Relaxed structures: ZnTe

In ZnTe, a fraction x of the Te atoms was replaced by Se. Every composition used one cell of 8 atoms with 4 of these sites, and the atoms and the lattice relaxed.

ZnTe (F-43m), relaxed in SOGGA (VASP):
{"group": "F-43m", "cell": {"a": 6.043}, "sites": [["Te", "4d", 0.25, 0.25, 0.75], ["Zn", "4a", 0, 0, 0]]}

ZnTe (F-43m), relaxed in AM05 (VASP):
{"group": "F-43m", "cell": {"a": 6.088}, "sites": [["Te", "4d", 0.25, 0.25, 0.75], ["Zn", "4a", 0, 0, 0]]}

ZnTe (F-43m), relaxed in r2SCAN+D3(BJ)-ATM (our DFT code):
{"group": "F-43m", "cell": {"a": 6.085}, "sites": [["Te", "4d", 0.25, 0.25, 0.75], ["Zn", "4a", 0, 0, 0]]}

Zn4Te3Se (P-43m), relaxed in r2SCAN (our DFT code):
{"group": "P-43m", "cell": {"a": 6.004}, "sites": [["Se", "1b", 0.5, 0.5, 0.5], ["Te", "3d", 0, 0, 0.5], ["Zn", "4e", 0.2593, 0.2593, 0.7407]]}

Zn4Te3Se (P-43m), relaxed in r2SCAN+D3(BJ)-ATM (our DFT code):
{"group": "P-43m", "cell": {"a": 5.977}, "sites": [["Se", "1b", 0.5, 0.5, 0.5], ["Te", "3d", 0, 0, 0.5], ["Zn", "4e", 0.2594, 0.2594, 0.7406]]}

Zn2TeSe (P-4m2), relaxed in r2SCAN (our DFT code):
{"group": "P-4m2", "cell": {"a": 4.173, "c": 5.876}, "sites": [["Se", "1b", 0.5, 0.5, 0], ["Te", "1d", 0, 0, 0.5], ["Zn", "2g", 0, 0.5, 0.2317]]}

Zn2TeSe (P-4m2), relaxed in SOGGA (VASP):
{"group": "P-4m2", "cell": {"a": 4.131, "c": 5.816}, "sites": [["Se", "1b", 0.5, 0.5, 0], ["Te", "1d", 0, 0, 0.5], ["Zn", "2g", 0, 0.5, 0.2312]]}

Zn2TeSe (P-4m2), relaxed in AM05 (VASP):
{"group": "P-4m2", "cell": {"a": 4.159, "c": 5.862}, "sites": [["Se", "1b", 0.5, 0.5, 0], ["Te", "1d", 0, 0, 0.5], ["Zn", "2g", 0, 0.5, 0.2321]]}

Zn2TeSe (P-4m2), relaxed in r2SCAN+D3(BJ)-ATM (our DFT code):
{"group": "P-4m2", "cell": {"a": 4.155, "c": 5.85}, "sites": [["Se", "1b", 0.5, 0.5, 0], ["Te", "1d", 0, 0, 0.5], ["Zn", "2g", 0, 0.5, 0.2315]]}

Zn4TeSe3 (P-43m), relaxed in r2SCAN (our DFT code):
{"group": "P-43m", "cell": {"a": 5.781}, "sites": [["Se", "3c", 0, 0.5, 0.5], ["Te", "1a", 0, 0, 0], ["Zn", "4e", 0.2589, 0.2589, 0.2589]]}

Zn4TeSe3 (P-43m), relaxed in r2SCAN+D3(BJ)-ATM (our DFT code):
{"group": "P-43m", "cell": {"a": 5.756}, "sites": [["Se", "3c", 0, 0.5, 0.5], ["Te", "1a", 0, 0, 0], ["Zn", "4e", 0.259, 0.259, 0.259]]}

Zn4TeSe3 (P-43m), relaxed in LDA (CP2K):
{"group": "P-43m", "cell": {"a": 5.7}, "sites": [["Se", "3c", 0, 0.5, 0.5], ["Te", "1a", 0, 0, 0], ["Zn", "4e", 0.2592, 0.2592, 0.2592]]}

ZnSe (F-43m), relaxed in SOGGA (VASP):
{"group": "F-43m", "cell": {"a": 5.617}, "sites": [["Se", "4d", 0.25, 0.25, 0.75], ["Zn", "4a", 0, 0, 0]]}

ZnSe (F-43m), relaxed in r2SCAN+D3(BJ)-ATM (our DFT code):
{"group": "F-43m", "cell": {"a": 5.643}, "sites": [["Se", "4d", 0.25, 0.25, 0.75], ["Zn", "4a", 0, 0, 0]]}

ZnSe (F-43m), relaxed in LDA (CP2K):
{"group": "F-43m", "cell": {"a": 5.589}, "sites": [["Se", "4d", 0.25, 0.25, 0.75], ["Zn", "4a", 0, 0, 0]]}
